Relaxed structures: ZnCdRh4O8

One point defect at a time was put into ZnCdRh4O8: O vacancy (next to 1 Cd and 3 Rh); Rh vacancy. The perfect cell has 28 atoms. Its lattice was held, and the atoms relaxed.

A neutral O vacancy (next to 1 Cd and 3 Rh) in ZnCdRh4O8 (F-43m), 28-atom cell, relaxed in PBEsol (VASP):
27
Lattice="0 4.3207 -4.3207 0 4.3207 4.3207 8.6413 0 0" pbc="T T T"
O 3.449 5.211 -3.388
Rh 5.422 5.289 -3.255
Rh 3.357 3.235 -3.235
O 1.239 3.129 -3.129
O 7.485 5.489 -3.13
Cd 6.16 2.538 -2.538
Cd 2.166 6.48 -2.16
O 1.211 1.177 -1.177
O 3.144 3.126 -1.159
O 5.495 5.471 -1.151
O 7.485 7.451 -1.168
Rh 3.272 1.07 -1.07
Rh 1.07 3.231 -1.083
Rh 7.556 5.385 -1.064
O 7.662 3.366 -0.959
Rh 5.422 7.576 -0.968
O 5.289 0.923 -0.923
O 0.917 5.241 -0.92
O 3.449 7.709 -0.89
Zn 0.012 0.008 -0.008
Zn 4.347 4.287 0.034
O 0.896 3.396 0.924
O 7.662 5.279 0.955
Rh 7.535 3.235 1.085
Rh 1.07 5.404 1.09
O 5.498 3.076 1.245
O 3.144 5.48 1.195

A neutral Rh vacancy in ZnCdRh4O8 (F-43m), 28-atom cell, spin-polarized, relaxed in PBEsol (VASP):
27
Lattice="0 4.3207 -4.3207 0 4.3207 4.3207 8.6413 0 0" pbc="T T T"
Zn 8.628 4.282 -4.282
O 5.468 3.492 -3.492
O 0.944 3.052 -3.052
O 7.466 5.504 -3.127
Cd 6.491 2.198 -2.198
Cd 2.212 6.473 -2.152
O 1.188 1.162 -1.162
O 5.485 5.51 -1.189
O 7.466 7.447 -1.183
Rh 3.252 1.088 -1.088
Rh 1.096 3.234 -1.097
Rh 7.556 5.395 -1.075
O 5.266 0.957 -0.957
O 3.057 3.072 -1.017
O 7.718 3.394 -0.905
O 0.93 5.247 -0.927
Zn 4.221 4.279 0.042
O 3.484 1.105 0.839
O 0.928 3.395 0.926
O 7.718 5.226 0.927
Rh 5.394 1.077 1.062
Rh 7.561 3.231 1.089
Rh 1.096 5.417 1.087
O 5.5 3.14 1.181
O 3.057 5.338 1.249
Rh 5.394 3.258 3.244
O 3.484 3.482 3.216
